Relaxed structures: Zn2PCl

In Zn2PCl, every Cl atom was replaced by F, Br or I. Each began in the structure of Zn2PCl, and the atoms and the lattice relaxed within its symmetry.

Zn2PCl (P3m1), unstable to distortion according to a learned potential, relaxed in r2SCAN+D3(BJ) (VASP):
{"group": "P3m1", "cell": {"a": 3.934, "c": 6.544}, "sites": [["Cl", "1c", "2/3", "1/3", 0.38], ["P", "1a", 0, 0, 0.8953], ["Zn", "1a", 0, 0, 0.5537], ["Zn", "1c", "2/3", "1/3", 0.9251]]}

Zn2PCl (P3m1), unstable to distortion according to a learned potential, relaxed in LDA (SIESTA):
{"group": "P3m1", "cell": {"a": 3.915, "c": 6.318}, "sites": [["Cl", "1c", "2/3", "1/3", 0.3724], ["P", "1a", 0, 0, 0.9024], ["Zn", "1a", 0, 0, 0.5486], ["Zn", "1c", "2/3", "1/3", 0.9306]]}

Zn2PF (P-6m2), unstable to distortion according to a learned potential, relaxed in PBE+D3(BJ) (VASP):
{"group": "P-6m2", "cell": {"a": 4.048, "c": 4.716}, "sites": [["F", "1e", "2/3", "1/3", 0], ["P", "1b", 0, 0, 0.5], ["Zn", "1a", 0, 0, 0], ["Zn", "1f", "2/3", "1/3", 0.5]]}

Zn2PF (P-6m2), unstable to distortion according to a learned potential, relaxed in LDA (SIESTA):
{"group": "P-6m2", "cell": {"a": 3.98, "c": 4.655}, "sites": [["F", "1e", "2/3", "1/3", 0], ["P", "1b", 0, 0, 0.5], ["Zn", "1a", 0, 0, 0], ["Zn", "1f", "2/3", "1/3", 0.5]]}

Zn2PBr (P3m1), relaxed in LDA (SIESTA):
{"group": "P3m1", "cell": {"a": 3.938, "c": 6.634}, "sites": [["Br", "1c", "2/3", "1/3", 0.3686], ["P", "1a", 0, 0, 0.901], ["Zn", "1a", 0, 0, 0.5642], ["Zn", "1c", "2/3", "1/3", 0.9202]]}

Zn2PI (P3m1), relaxed in r2SCAN+D3(BJ) (VASP):
{"group": "P3m1", "cell": {"a": 4.034, "c": 7.203}, "sites": [["I", "1c", "2/3", "1/3", 0.3726], ["P", "1a", 0, 0, 0.8913], ["Zn", "1a", 0, 0, 0.5797], ["Zn", "1c", "2/3", "1/3", 0.9104]]}

Zn2PI (P3m1), relaxed in LDA (SIESTA):
{"group": "P3m1", "cell": {"a": 4.001, "c": 6.985}, "sites": [["I", "1c", "2/3", "1/3", 0.3639], ["P", "1a", 0, 0, 0.899], ["Zn", "1a", 0, 0, 0.5787], ["Zn", "1c", "2/3", "1/3", 0.9123]]}

Zn2PBr (P3m1), held on the lattice of Zn2PCl, relaxed in r2SCAN+D3(BJ) (VASP):
{"group": "P3m1", "cell": {"a": 3.934, "c": 6.544}, "sites": [["Br", "1c", "2/3", "1/3", 0.3682], ["P", "1a", 0, 0, 0.9001], ["Zn", "1a", 0, 0, 0.5613], ["Zn", "1c", "2/3", "1/3", 0.9245]]}

Zn2PBr (P3m1), held on the lattice of Zn2PCl, relaxed in PBE+D3(BJ) (VASP):
{"group": "P3m1", "cell": {"a": 3.957, "c": 6.546}, "sites": [["Br", "1c", "2/3", "1/3", 0.3663], ["P", "1a", 0, 0, 0.9028], ["Zn", "1a", 0, 0, 0.5614], ["Zn", "1c", "2/3", "1/3", 0.9236]]}

Zn2PBr (P3m1), held on the lattice of Zn2PCl, relaxed in LDA (SIESTA):
{"group": "P3m1", "cell": {"a": 3.915, "c": 6.317}, "sites": [["Br", "1c", "2/3", "1/3", 0.3641], ["P", "1a", 0, 0, 0.9111], ["Zn", "1a", 0, 0, 0.5607], ["Zn", "1c", "2/3", "1/3", 0.9181]]}
